Relaxed structures: ZrTe2

A uniaxial stress strained ZrTe2 along [11-20]. Positive strain is tensile. The atoms and the rest of the lattice relaxed, so that the only stress is the imposed one.

ZrTe2 (R-3m), relaxed in vdW-DF3-opt2 (Quantum ESPRESSO):
{"group": "R-3m", "cell": {"a": 3.926, "c": 20.89}, "sites": [["Te", "6c", 0, 0, 0.2465], ["Zr", "3a", 0, 0, 0]]}

ZrTe2 (R-3m), -2.4% uniaxial strain along [11-20], relaxed in r2SCAN+D3(BJ) (our DFT code):
{"group": "C2/m", "cell": {"a": 6.935, "b": 3.89, "c": 7.378, "beta": 108.36}, "sites": [["Te", "4i", 0.245, 0, 0.7444], ["Zr", "2a", 0, 0, 0]]}

ZrTe2 (R-3m), -2.4% uniaxial strain along [11-20], relaxed in rVV10 (our DFT code):
{"group": "C2/m", "cell": {"a": 6.976, "b": 3.913, "c": 7.411, "beta": 108.44}, "sites": [["Te", "4i", 0.2432, 0, 0.7398], ["Zr", "2a", 0, 0, 0]]}

ZrTe2 (R-3m), -2.4% uniaxial strain along [11-20], relaxed in vdW-DF3-opt2 (Quantum ESPRESSO):
{"group": "C2/m", "cell": {"a": 6.826, "b": 3.831, "c": 7.372, "beta": 108.04}, "sites": [["Te", "4i", 0.243, 0, 0.7385], ["Zr", "2a", 0, 0, 0]]}

ZrTe2 (R-3m), -2.4% uniaxial strain along [11-20], relaxed in HSE06+D3(BJ) (our DFT code):
{"group": "C2/m", "cell": {"a": 6.746, "b": 3.786, "c": 7.091, "beta": 108.51}, "sites": [["Te", "4i", 0.2408, 0, 0.7308], ["Zr", "2a", 0, 0, 0]]}

ZrTe2 (R-3m), -1.2% uniaxial strain along [11-20], relaxed in r2SCAN+D3(BJ) (our DFT code):
{"group": "C2/m", "cell": {"a": 6.92, "b": 3.938, "c": 7.359, "beta": 108.33}, "sites": [["Te", "4i", 0.2468, 0, 0.7452], ["Zr", "2a", 0, 0, 0]]}

ZrTe2 (R-3m), -1.2% uniaxial strain along [11-20], relaxed in rVV10 (our DFT code):
{"group": "C2/m", "cell": {"a": 6.96, "b": 3.962, "c": 7.382, "beta": 108.41}, "sites": [["Te", "4i", 0.245, 0, 0.7403], ["Zr", "2a", 0, 0, 0]]}

ZrTe2 (R-3m), -1.2% uniaxial strain along [11-20], relaxed in vdW-DF3-opt2 (Quantum ESPRESSO):
{"group": "C2/m", "cell": {"a": 6.813, "b": 3.878, "c": 7.351, "beta": 108.07}, "sites": [["Te", "4i", 0.2446, 0, 0.739], ["Zr", "2a", 0, 0, 0]]}

ZrTe2 (R-3m), -1.2% uniaxial strain along [11-20], relaxed in HSE06+D3(BJ) (our DFT code):
{"group": "C2/m", "cell": {"a": 6.733, "b": 3.833, "c": 7.073, "beta": 108.52}, "sites": [["Te", "4i", 0.2424, 0, 0.7315], ["Zr", "2a", 0, 0, 0]]}

ZrTe2 (R-3m), +1.2% uniaxial strain along [11-20], relaxed in r2SCAN+D3(BJ) (our DFT code):
{"group": "C2/m", "cell": {"a": 6.887, "b": 4.033, "c": 7.316, "beta": 108.11}, "sites": [["Te", "4i", 0.249, 0.5, 0.2534], ["Zr", "2a", 0, 0, 0]]}

ZrTe2 (R-3m), +1.2% uniaxial strain along [11-20], relaxed in rVV10 (our DFT code):
{"group": "C2/m", "cell": {"a": 6.93, "b": 4.058, "c": 7.321, "beta": 108.25}, "sites": [["Te", "4i", 0.249, 0, 0.7412], ["Zr", "2a", 0, 0, 0]]}

ZrTe2 (R-3m), +1.2% uniaxial strain along [11-20], relaxed in vdW-DF3-opt2 (Quantum ESPRESSO):
{"group": "C2/m", "cell": {"a": 6.785, "b": 3.973, "c": 7.293, "beta": 107.98}, "sites": [["Te", "4i", 0.2484, 0, 0.7398], ["Zr", "2a", 0, 0, 0]]}

ZrTe2 (R-3m), +1.2% uniaxial strain along [11-20], relaxed in HSE06+D3(BJ) (our DFT code):
{"group": "C2/m", "cell": {"a": 6.706, "b": 3.926, "c": 7.035, "beta": 108.42}, "sites": [["Te", "4i", 0.2462, 0, 0.7329], ["Zr", "2a", 0, 0, 0]]}

ZrTe2 (R-3m), +2.4% uniaxial strain along [11-20], relaxed in r2SCAN+D3(BJ) (our DFT code):
{"group": "C2/m", "cell": {"a": 6.871, "b": 4.081, "c": 7.287, "beta": 107.91}, "sites": [["Te", "4i", 0.2465, 0.5, 0.2528], ["Zr", "2a", 0, 0, 0]]}

ZrTe2 (R-3m), +2.4% uniaxial strain along [11-20], relaxed in rVV10 (our DFT code):
{"group": "C2/m", "cell": {"a": 6.915, "b": 4.106, "c": 7.288, "beta": 108.08}, "sites": [["Te", "4i", 0.2485, 0.5, 0.2583], ["Zr", "2a", 0, 0, 0]]}

ZrTe2 (R-3m), +2.4% uniaxial strain along [11-20], relaxed in vdW-DF3-opt2 (Quantum ESPRESSO):
{"group": "C2/m", "cell": {"a": 6.772, "b": 4.02, "c": 7.262, "beta": 107.89}, "sites": [["Te", "4i", 0.2494, 0.5, 0.2597], ["Zr", "2a", 0, 0, 0]]}

ZrTe2 (R-3m), +2.4% uniaxial strain along [11-20], relaxed in HSE06+D3(BJ) (our DFT code):
{"group": "C2/m", "cell": {"a": 6.692, "b": 3.973, "c": 7.009, "beta": 108.23}, "sites": [["Te", "4i", 0.2488, 0, 0.7336], ["Zr", "2a", 0, 0, 0]]}

ZrTe2 (R-3m), +2.4% uniaxial strain along [11-20], other dimensions held, relaxed in r2SCAN+D3(BJ) (our DFT code):
{"group": "C2/m", "cell": {"a": 6.903, "b": 4.081, "c": 7.34, "beta": 108.27}, "sites": [["Te", "4i", 0.2482, 0.5, 0.2512], ["Zr", "2a", 0, 0, 0]]}

ZrTe2 (R-3m), +2.4% uniaxial strain along [11-20], other dimensions held, relaxed in rVV10 (our DFT code):
{"group": "C2/m", "cell": {"a": 6.945, "b": 4.106, "c": 7.351, "beta": 108.36}, "sites": [["Te", "4i", 0.2499, 0.5, 0.2563], ["Zr", "2a", 0, 0, 0]]}

ZrTe2 (R-3m), +2.4% uniaxial strain along [11-20], other dimensions held, relaxed in vdW-DF3-opt2 (Quantum ESPRESSO):
{"group": "C2/m", "cell": {"a": 6.799, "b": 4.02, "c": 7.323, "beta": 108.03}, "sites": [["Te", "4i", 0.2498, 0, 0.7424], ["Zr", "2a", 0, 0, 0]]}

ZrTe2 (R-3m), +2.4% uniaxial strain along [11-20], other dimensions held, relaxed in HSE06+D3(BJ) (our DFT code):
{"group": "C2/m", "cell": {"a": 6.72, "b": 3.973, "c": 7.056, "beta": 108.51}, "sites": [["Te", "4i", 0.2474, 0, 0.735], ["Zr", "2a", 0, 0, 0]]}
